Relaxed structures: InGaAl3As5

In InGaAl3As5, every As atom was replaced by P or Sb. Each began in the structure of InGaAl3As5, and the atoms and the lattice relaxed within its symmetry.

InGaAl3P5 (Imm2), held on the lattice of InGaAl3As5, relaxed in PBEsol (VASP):
{"group": "Imm2", "cell": {"a": 4.07, "b": 4.074, "c": 28.774}, "sites": [["Al", "2b", 0, 0.5, 0.0014], ["Al", "2b", 0, 0.5, 0.1958], ["Al", "2b", 0, 0.5, 0.5985], ["Ga", "2b", 0, 0.5, 0.4043], ["In", "2b", 0, 0.5, 0.8001], ["P", "2a", 0, 0, 0.0499], ["P", "2a", 0, 0, 0.2436], ["P", "2a", 0, 0, 0.453], ["P", "2a", 0, 0, 0.6471], ["P", "2a", 0, 0, 0.8563]]}
